Computed properties of Zn2SiGeP4 (I-4)

Zn2SiGeP4 was modelled from ZnGeP2 (I-42d) by replacing 50% of the Ge by Si in an ordered pattern.

Method
We optimised the atoms and lattice with plane-wave LDA in GPAW, keeping the symmetry. We then ran the hybrid PBE0 (VASP) on the result. For comparison we relaxed it with optB86b-vdW+U (VASP; U = 7.5 eV on Zn d) and the machine-learned potential MACE-MPA-0.

Computing times, on virtual CPUs of a shared server
Method | k-points | One run
LDA (GPAW) | 6×6×6 | 1.9 min on 2 CPUs
optB86b-vdW+U (VASP) | 6×6×6 | not given
r2SCAN (VASP) | 6×6×6 | not given
PBE0 (VASP) | 3×3×3 | not given
MACE-MPA-0 | n/a | under 1 s on 1 CPU
One run is the wall time to compute the 8-atom cell from scratch, at fixed geometry with those k-points, plus any analysis of its bands, orbitals and charges, which differs between methods.

The PBE0 k-mesh misses a band edge, which was reached by a step of 0.31 eV along the LDA bands. The formation energy's elemental references include orthorhombic P.

Structure
Tetragonal, I-4 (No. 82), with a = 5.341 Å, c = 10.506 Å
P 8g (0.256, 0.244, 0.1277)
Zn 2c (0, 1/2, 1/4), 2a (0, 0, 0)
Si 2d (1/2, 0, 1/4)
Ge 2b (0, 0, 1/2)

Zn has 4 P at 2.31 to 2.32 Å; Si has 4 P at 2.25 Å; Ge has 4 P at 2.32 Å.

Properties
Property | Method and value
Band gap (eV) | LDA gives 0.97, PBE0 gives 2.52, optB86b-vdW+U gives 1.10
Formation energy (eV/atom) | LDA gives −0.276, MACE-MPA-0 gives −0.280
Volume per atom (Å³) | LDA gives 18.73, optB86b-vdW+U gives 19.48, MACE-MPA-0 gives 20.05
Bulk modulus (GPa) | LDA gives 94, MACE-MPA-0 gives 84
Harmonic-mean electron mass (m_e) | LDA gives 0.459, optB86b-vdW+U gives 0.413
Harmonic-mean hole mass (m_e) | LDA gives 0.25, optB86b-vdW+U gives 0.27
Shear modulus (GPa) | LDA gives 56, MACE-MPA-0 gives 39

In LDA the gap is indirect; the valence edge is mainly P p; the conduction edge is mainly P p and Ge s.

Stability
At 0 K, LDA finds no imaginary vibration at the zone centre.